Relaxed structures: MnTiO3

In MnTiO3, every Mn atom was replaced by Fe or Ni. Each began in the structure of MnTiO3, and the atoms and the lattice relaxed within its symmetry.

FeTiO3 (R3c), spin-polarized, relaxed in PBEsol (VASP):
{"group": "R3c", "cell": {"a": 5.016, "c": 13.762}, "sites": [["Fe", "6a", 0, 0, 0.2933], ["O", "18b", 0.0284, 0.3454, 0.0601], ["Ti", "6a", 0, 0, 0.4928]]}

NiTiO3 (R3c), spin-polarized, relaxed in PBEsol (VASP):
{"group": "R3c", "cell": {"a": 4.944, "c": 13.859}, "sites": [["Ni", "6a", 0, 0, 0.2051], ["O", "18b", 0.014, 0.3192, 0.6081], ["Ti", "6a", 0, 0, 0.0044]]}

FeTiO3 (R3c), held on the lattice of MnTiO3, spin-polarized, relaxed in PBEsol (VASP):
{"group": "R3c", "cell": {"a": 5.104, "c": 13.823}, "sites": [["Fe", "6a", 0, 0, 0.2072], ["O", "18b", 0.0111, 0.3646, 0.2735], ["Ti", "6a", 0, 0, 0.006]]}
